Relaxed structures: YMnNiP2

In YMnNiP2, every Ni atom was replaced by Cu, Pd or Pt. Each began in the structure of YMnNiP2, and the atoms and the lattice relaxed within its symmetry.

YMnNiP2 (I-4m2), relaxed in SCAN+rVV10 (VASP):
{"group": "I-4m2", "cell": {"a": 3.769, "c": 9.716}, "sites": [["Mn", "2c", 0, 0.5, 0.25], ["Ni", "2d", 0, 0.5, 0.75], ["P", "4e", 0, 0, 0.373], ["Y", "2a", 0, 0, 0]]}

YMnCuP2 (I-4m2), spin-polarized, not the ground state, relaxed in SCAN+rVV10 (VASP) (doubtful):
{"group": "I-4m2", "cell": {"a": 3.783, "c": 10.884}, "sites": [["Cu", "2d", 0, 0.5, 0.75], ["Mn", "2c", 0, 0.5, 0.25], ["P", "4e", 0, 0, 0.3772], ["Y", "2a", 0, 0, 0]]}

YMnPtP2 (I-4m2), relaxed in SCAN+rVV10 (VASP):
{"group": "I-4m2", "cell": {"a": 3.919, "c": 9.64}, "sites": [["Mn", "2c", 0, 0.5, 0.25], ["P", "4e", 0, 0, 0.3801], ["Pt", "2d", 0, 0.5, 0.75], ["Y", "2a", 0, 0, 0]]}

YMnPdP2 (I-4m2), held on the lattice of YMnNiP2, relaxed in PBEsol (VASP):
{"group": "I-4m2", "cell": {"a": 3.764, "c": 9.655}, "sites": [["Mn", "2c", 0, 0.5, 0.25], ["P", "4e", 0, 0, 0.3836], ["Pd", "2d", 0, 0.5, 0.75], ["Y", "2a", 0, 0, 0]]}

YMnPdP2 (I-4m2), held on the lattice of YMnNiP2, relaxed in SCAN+rVV10 (VASP):
{"group": "I-4m2", "cell": {"a": 3.769, "c": 9.716}, "sites": [["Mn", "2c", 0, 0.5, 0.25], ["P", "4e", 0, 0, 0.3826], ["Pd", "2d", 0, 0.5, 0.75], ["Y", "2a", 0, 0, 0]]}
